Relaxed structures: Zn8S7Se

A uniaxial stress strained Zn8S7Se along [010]. Positive strain is tensile. Indices refer to the conventional cell of the ordered crystal (Pm). On the hexagonal axes of the simpler crystal in which S and Se aren't told apart, [010] is of the type <11-20>. The atoms and the rest of the lattice relaxed, so that the only stress is the imposed one.

Zn8S7Se (Pm), relaxed in PBE (VASP):
{"group": "Pm", "cell": {"a": 6.705, "b": 3.871, "c": 12.702, "beta": 90.0}, "sites": [["S", "1a", 0.3343, 0, 0.5628], ["S", "1a", 0.6682, 0, 0.8108], ["S", "1a", 0.6687, 0, 0.3137], ["S", "1b", 0.1645, 0.5, 0.3164], ["S", "1b", 0.1653, 0.5, 0.8089], ["S", "1b", 0.8322, 0.5, 0.5621], ["S", "1b", 0.833, 0.5, 0.0628], ["Se", "1a", 0.3338, 0, 0.0637], ["Zn", "1a", 0.3328, 0, 0.2578], ["Zn", "1a", 0.3343, 0, 0.7494], ["Zn", "1a", 0.6672, 0, 0.5], ["Zn", "1a", 0.6764, 0, 0.997], ["Zn", "1b", 0.1569, 0.5, 0.9942], ["Zn", "1b", 0.166, 0.5, 0.5023], ["Zn", "1b", 0.8324, 0.5, 0.7478], ["Zn", "1b", 0.8338, 0.5, 0.2502]]}

Zn8S7Se (Pm), -1.5% uniaxial strain along [010], relaxed in PBE (VASP):
{"group": "Pm", "cell": {"a": 6.744, "b": 3.814, "c": 12.735, "beta": 90.01}, "sites": [["S", "1a", 0.3371, 0, 0.5631], ["S", "1a", 0.6656, 0, 0.8111], ["S", "1a", 0.6659, 0, 0.314], ["S", "1b", 0.1617, 0.5, 0.3167], ["S", "1b", 0.1627, 0.5, 0.8092], ["S", "1b", 0.835, 0.5, 0.5625], ["S", "1b", 0.8358, 0.5, 0.0631], ["Se", "1a", 0.3366, 0, 0.064], ["Zn", "1a", 0.3325, 0, 0.2575], ["Zn", "1a", 0.3343, 0, 0.7491], ["Zn", "1a", 0.6675, 0, 0.4997], ["Zn", "1a", 0.6764, 0, 0.9966], ["Zn", "1b", 0.1569, 0.5, 0.9939], ["Zn", "1b", 0.1662, 0.5, 0.502], ["Zn", "1b", 0.8323, 0.5, 0.7475], ["Zn", "1b", 0.8335, 0.5, 0.2499]]}

Zn8S7Se (Pm), +1.5% uniaxial strain along [010], relaxed in PBE (VASP):
{"group": "Pm", "cell": {"a": 6.667, "b": 3.93, "c": 12.669, "beta": 90.0}, "sites": [["S", "1a", 0.3315, 0, 0.4375], ["S", "1a", 0.671, 0, 0.1895], ["S", "1a", 0.6716, 0, 0.6866], ["S", "1b", 0.1674, 0.5, 0.6839], ["S", "1b", 0.168, 0.5, 0.1914], ["S", "1b", 0.8294, 0.5, 0.4382], ["S", "1b", 0.8301, 0.5, 0.9375], ["Se", "1a", 0.3307, 0, 0.9366], ["Zn", "1a", 0.3333, 0, 0.7418], ["Zn", "1a", 0.3346, 0, 0.2503], ["Zn", "1a", 0.6669, 0, 0.4997], ["Zn", "1a", 0.6761, 0, 0.0027], ["Zn", "1b", 0.1567, 0.5, 0.0054], ["Zn", "1b", 0.1656, 0.5, 0.4974], ["Zn", "1b", 0.8327, 0.5, 0.2519], ["Zn", "1b", 0.8343, 0.5, 0.7496]]}

Zn8S7Se (Pm), +3% uniaxial strain along [010], relaxed in PBE (VASP):
{"group": "Pm", "cell": {"a": 6.627, "b": 3.988, "c": 12.632, "beta": 90.01}, "sites": [["S", "1a", 0.3287, 0, 0.4378], ["S", "1a", 0.6738, 0, 0.1898], ["S", "1a", 0.6747, 0, 0.6869], ["S", "1b", 0.1704, 0.5, 0.6842], ["S", "1b", 0.1709, 0.5, 0.1916], ["S", "1b", 0.8265, 0.5, 0.4385], ["S", "1b", 0.8269, 0.5, 0.9378], ["Se", "1a", 0.3274, 0, 0.9369], ["Zn", "1a", 0.334, 0, 0.7413], ["Zn", "1a", 0.3351, 0, 0.2501], ["Zn", "1a", 0.6665, 0, 0.4994], ["Zn", "1a", 0.6755, 0, 0.0025], ["Zn", "1b", 0.1562, 0.5, 0.005], ["Zn", "1b", 0.1652, 0.5, 0.4971], ["Zn", "1b", 0.8333, 0.5, 0.2517], ["Zn", "1b", 0.8349, 0.5, 0.7494]]}

Zn8S7Se (Pm), +3% uniaxial strain along [010], other dimensions held, relaxed in PBE (VASP):
{"group": "Pm", "cell": {"a": 6.705, "b": 3.988, "c": 12.703, "beta": 90.0}, "sites": [["S", "1a", 0.3306, 0, 0.5622], ["S", "1a", 0.672, 0, 0.8102], ["S", "1a", 0.6726, 0, 0.3131], ["S", "1b", 0.1687, 0.5, 0.3158], ["S", "1b", 0.1691, 0.5, 0.8085], ["S", "1b", 0.8286, 0.5, 0.5616], ["S", "1b", 0.8288, 0.5, 0.0621], ["Se", "1a", 0.3293, 0, 0.063], ["Zn", "1a", 0.3336, 0, 0.2584], ["Zn", "1a", 0.3347, 0, 0.7499], ["Zn", "1a", 0.6669, 0, 0.5006], ["Zn", "1a", 0.6755, 0, 0.9976], ["Zn", "1b", 0.1564, 0.5, 0.995], ["Zn", "1b", 0.1656, 0.5, 0.5028], ["Zn", "1b", 0.8331, 0.5, 0.7484], ["Zn", "1b", 0.8345, 0.5, 0.2507]]}
